Relaxed structures: Ga3Al5

In Ga3Al5, every Ga atom was replaced by Si, Zn or Ge. Each began in the structure of Ga3Al5, and the atoms and the lattice relaxed within its symmetry.

Ga3Al5 (Cmmm), relaxed in PBEsol (our DFT code) (doubtful: the k-mesh, or the interpolation on it, may be too coarse):
{"group": "Cmmm", "cell": {"a": 7.869, "b": 7.924, "c": 4.258}, "sites": [["Al", "2b", 0, 0.5, 0], ["Al", "4e", 0.25, 0.25, 0], ["Al", "4h", 0.2476, 0, 0.5], ["Ga", "2a", 0, 0, 0], ["Ga", "4j", 0, 0.255, 0.5]]}

Ga3Al5 (Cmmm), relaxed in LDA (GPAW) (doubtful: the k-mesh, or the interpolation on it, may be too coarse):
{"group": "Cmmm", "cell": {"a": 7.826, "b": 7.891, "c": 4.231}, "sites": [["Al", "2b", 0, 0.5, 0], ["Al", "4e", 0.25, 0.25, 0], ["Al", "4h", 0.2488, 0, 0.5], ["Ga", "2a", 0, 0, 0], ["Ga", "4j", 0, 0.2538, 0.5]]}

Ga3Al5 (Cmmm), relaxed in SCAN (GPAW) (doubtful: the k-mesh, or the interpolation on it, may be too coarse):
{"group": "Cmmm", "cell": {"a": 7.849, "b": 7.948, "c": 4.262}, "sites": [["Al", "2b", 0, 0.5, 0], ["Al", "4e", 0.25, 0.25, 0], ["Al", "4h", 0.2461, 0, 0.5], ["Ga", "2a", 0, 0, 0], ["Ga", "4j", 0, 0.256, 0.5]]}

Ga3Al5 (Cmmm), relaxed in HSE06 (our DFT code) (doubtful: it relaxed to a cell whose proportions differ from the given one's by over 8%):
{"group": "Cmmm", "cell": {"a": 8.061, "b": 8.282, "c": 4.035}, "sites": [["Al", "2b", 0, 0.5, 0], ["Al", "4e", 0.25, 0.25, 0], ["Al", "4h", 0.2488, 0, 0.5], ["Ga", "2a", 0, 0, 0], ["Ga", "4j", 0, 0.2546, 0.5]]}

Ga3Al5 (Cmmm), relaxed in HISS+SOC (our DFT code) (doubtful: it relaxed to a cell whose proportions differ from the given one's by over 8%):
{"group": "Cmmm", "cell": {"a": 8.01, "b": 8.237, "c": 4.01}, "sites": [["Al", "2b", 0, 0.5, 0], ["Al", "4e", 0.25, 0.25, 0], ["Al", "4h", 0.2483, 0, 0.5], ["Ga", "2a", 0, 0, 0], ["Ga", "4j", 0, 0.2548, 0.5]]}

Si3Al5 (Cmmm), relaxed in PBEsol (our DFT code):
{"group": "Cmmm", "cell": {"a": 7.595, "b": 8.15, "c": 3.951}, "sites": [["Al", "2b", 0, 0.5, 0], ["Al", "4e", 0.25, 0.25, 0], ["Al", "4h", 0.2355, 0, 0.5], ["Si", "2a", 0, 0, 0], ["Si", "4j", 0, 0.2603, 0.5]]}

Si3Al5 (Cmmm), relaxed in LDA (GPAW):
{"group": "Cmmm", "cell": {"a": 7.548, "b": 8.095, "c": 3.937}, "sites": [["Al", "2b", 0, 0.5, 0], ["Al", "4e", 0.25, 0.25, 0], ["Al", "4h", 0.2351, 0, 0.5], ["Si", "2a", 0, 0, 0], ["Si", "4j", 0, 0.2617, 0.5]]}

Si3Al5 (Cmmm), relaxed in SCAN (GPAW):
{"group": "Cmmm", "cell": {"a": 7.55, "b": 8.242, "c": 3.961}, "sites": [["Al", "2b", 0, 0.5, 0], ["Al", "4e", 0.25, 0.25, 0], ["Al", "4h", 0.2277, 0, 0.5], ["Si", "2a", 0, 0, 0], ["Si", "4j", 0, 0.2682, 0.5]]}

Si3Al5 (Cmmm), relaxed in HSE06 (our DFT code):
{"group": "Cmmm", "cell": {"a": 7.785, "b": 8.352, "c": 3.803}, "sites": [["Al", "2b", 0, 0.5, 0], ["Al", "4e", 0.25, 0.25, 0], ["Al", "4h", 0.236, 0, 0.5], ["Si", "2a", 0, 0, 0], ["Si", "4j", 0, 0.2622, 0.5]]}

Si3Al5 (Cmmm), relaxed in HISS+SOC (our DFT code):
{"group": "Cmmm", "cell": {"a": 7.727, "b": 8.313, "c": 3.789}, "sites": [["Al", "2b", 0, 0.5, 0], ["Al", "4e", 0.25, 0.25, 0], ["Al", "4h", 0.236, 0, 0.5], ["Si", "2a", 0, 0, 0], ["Si", "4j", 0, 0.2623, 0.5]]}

Zn3Al5 (Cmmm), relaxed in PBEsol (our DFT code):
{"group": "Cmmm", "cell": {"a": 7.887, "b": 7.938, "c": 3.979}, "sites": [["Al", "2b", 0, 0.5, 0], ["Al", "4e", 0.25, 0.25, 0], ["Al", "4h", 0.2445, 0, 0.5], ["Zn", "2a", 0, 0, 0], ["Zn", "4j", 0, 0.2516, 0.5]]}

Zn3Al5 (Cmmm), relaxed in LDA (GPAW):
{"group": "Cmmm", "cell": {"a": 7.785, "b": 7.862, "c": 3.94}, "sites": [["Al", "2b", 0, 0.5, 0], ["Al", "4e", 0.25, 0.25, 0], ["Al", "4h", 0.2432, 0, 0.5], ["Zn", "2a", 0, 0, 0], ["Zn", "4j", 0, 0.2521, 0.5]]}

Zn3Al5 (Cmmm), relaxed in TM (VASP):
{"group": "Cmmm", "cell": {"a": 7.833, "b": 7.869, "c": 3.947}, "sites": [["Al", "2b", 0, 0.5, 0], ["Al", "4e", 0.25, 0.25, 0], ["Al", "4h", 0.2456, 0, 0.5], ["Zn", "2a", 0, 0, 0], ["Zn", "4j", 0, 0.2514, 0.5]]}

Zn3Al5 (Cmmm), relaxed in SCAN (GPAW):
{"group": "Cmmm", "cell": {"a": 7.798, "b": 7.921, "c": 3.987}, "sites": [["Al", "2b", 0, 0.5, 0], ["Al", "4e", 0.25, 0.25, 0], ["Al", "4h", 0.2413, 0, 0.5], ["Zn", "2a", 0, 0, 0], ["Zn", "4j", 0, 0.2555, 0.5]]}

Zn3Al5 (Cmmm), relaxed in HSE06 (our DFT code):
{"group": "Cmmm", "cell": {"a": 7.9, "b": 7.912, "c": 4.116}, "sites": [["Al", "2b", 0, 0.5, 0], ["Al", "4e", 0.25, 0.25, 0], ["Al", "4h", 0.2488, 0, 0.5], ["Zn", "2a", 0, 0, 0], ["Zn", "4j", 0, 0.2498, 0.5]]}

Zn3Al5 (Cmmm), relaxed in HISS+SOC (our DFT code):
{"group": "Cmmm", "cell": {"a": 7.868, "b": 7.884, "c": 4.091}, "sites": [["Al", "2b", 0, 0.5, 0], ["Al", "4e", 0.25, 0.25, 0], ["Al", "4h", 0.2486, 0, 0.5], ["Zn", "2a", 0, 0, 0], ["Zn", "4j", 0, 0.2502, 0.5]]}

Ge3Al5 (Cmmm), relaxed in PBEsol (our DFT code):
{"group": "Cmmm", "cell": {"a": 7.465, "b": 8.668, "c": 4.186}, "sites": [["Al", "2b", 0, 0.5, 0], ["Al", "4e", 0.25, 0.25, 0], ["Al", "4h", 0.2319, 0, 0.5], ["Ge", "2a", 0, 0, 0], ["Ge", "4j", 0, 0.2742, 0.5]]}

Ge3Al5 (Cmmm), relaxed in LDA (GPAW):
{"group": "Cmmm", "cell": {"a": 7.4, "b": 8.664, "c": 4.146}, "sites": [["Al", "2b", 0, 0.5, 0], ["Al", "4e", 0.25, 0.25, 0], ["Al", "4h", 0.2309, 0, 0.5], ["Ge", "2a", 0, 0, 0], ["Ge", "4j", 0, 0.2764, 0.5]]}

Ge3Al5 (Cmmm), relaxed in SCAN (GPAW):
{"group": "Cmmm", "cell": {"a": 7.482, "b": 8.608, "c": 4.208}, "sites": [["Al", "2b", 0, 0.5, 0], ["Al", "4e", 0.25, 0.25, 0], ["Al", "4h", 0.2342, 0, 0.5], ["Ge", "2a", 0, 0, 0], ["Ge", "4j", 0, 0.2683, 0.5]]}

Ge3Al5 (Cmmm), relaxed in HSE06 (our DFT code) (doubtful: it relaxed to a cell whose proportions differ from the given one's by over 8%):
{"group": "Cmmm", "cell": {"a": 7.817, "b": 9.006, "c": 3.904}, "sites": [["Al", "2b", 0, 0.5, 0], ["Al", "4e", 0.25, 0.25, 0], ["Al", "4h", 0.2359, 0, 0.5], ["Ge", "2a", 0, 0, 0], ["Ge", "4j", 0, 0.2753, 0.5]]}

Ge3Al5 (Cmmm), relaxed in HISS+SOC (our DFT code) (doubtful: it relaxed to a cell whose proportions differ from the given one's by over 8%):
{"group": "Cmmm", "cell": {"a": 7.762, "b": 8.974, "c": 3.888}, "sites": [["Al", "2b", 0, 0.5, 0], ["Al", "4e", 0.25, 0.25, 0], ["Al", "4h", 0.234, 0, 0.5], ["Ge", "2a", 0, 0, 0], ["Ge", "4j", 0, 0.2777, 0.5]]}

Si3Al5 (Cmmm), held on the lattice of Ga3Al5, relaxed in r2SCAN (our DFT code) (doubtful: the k-mesh, or the interpolation on it, may be too coarse):
{"group": "Cmmm", "cell": {"a": 7.814, "b": 7.919, "c": 4.238}, "sites": [["Al", "2b", 0, 0.5, 0], ["Al", "4e", 0.25, 0.25, 0], ["Al", "4h", 0.2371, 0, 0.5], ["Si", "2a", 0, 0, 0], ["Si", "4j", 0, 0.2609, 0.5]]}

Si3Al5 (Cmmm), held on the lattice of Ga3Al5, relaxed in PBEsol (our DFT code) (doubtful: the k-mesh, or the interpolation on it, may be too coarse):
{"group": "Cmmm", "cell": {"a": 7.871, "b": 7.925, "c": 4.255}, "sites": [["Al", "2b", 0, 0.5, 0], ["Al", "4e", 0.25, 0.25, 0], ["Al", "4h", 0.237, 0, 0.5], ["Si", "2a", 0, 0, 0], ["Si", "4j", 0, 0.2595, 0.5]]}

Si3Al5 (Cmmm), held on the lattice of Ga3Al5, relaxed in LDA (GPAW) (doubtful: the k-mesh, or the interpolation on it, may be too coarse):
{"group": "Cmmm", "cell": {"a": 7.823, "b": 7.891, "c": 4.232}, "sites": [["Al", "2b", 0, 0.5, 0], ["Al", "4e", 0.25, 0.25, 0], ["Al", "4h", 0.2362, 0, 0.5], ["Si", "2a", 0, 0, 0], ["Si", "4j", 0, 0.2609, 0.5]]}

Si3Al5 (Cmmm), held on the lattice of Ga3Al5, relaxed in SCAN (GPAW) (doubtful: the k-mesh, or the interpolation on it, may be too coarse):
{"group": "Cmmm", "cell": {"a": 7.846, "b": 7.95, "c": 4.263}, "sites": [["Al", "2b", 0, 0.5, 0], ["Al", "4e", 0.25, 0.25, 0], ["Al", "4h", 0.2342, 0, 0.5], ["Si", "2a", 0, 0, 0], ["Si", "4j", 0, 0.2606, 0.5]]}

Si3Al5 (Cmmm), held on the lattice of Ga3Al5, relaxed in HSE06 (our DFT code) (doubtful: it relaxed to a cell whose proportions differ from the given one's by over 8%):
{"group": "Cmmm", "cell": {"a": 8.18, "b": 8.205, "c": 4.02}, "sites": [["Al", "2b", 0, 0.5, 0], ["Al", "4e", 0.25, 0.25, 0], ["Al", "4j", 0, 0.2366, 0.5], ["Si", "2a", 0, 0, 0], ["Si", "4h", 0.2404, 0.5, 0.5]]}

Si3Al5 (Cmmm), held on the lattice of Ga3Al5, relaxed in HISS+SOC (our DFT code) (doubtful: it relaxed to a cell whose proportions differ from the given one's by over 8%):
{"group": "Cmmm", "cell": {"a": 8.008, "b": 8.239, "c": 4.012}, "sites": [["Al", "2b", 0, 0.5, 0], ["Al", "4e", 0.25, 0.25, 0], ["Al", "4h", 0.2332, 0, 0.5], ["Si", "2a", 0, 0, 0], ["Si", "4j", 0, 0.2638, 0.5]]}
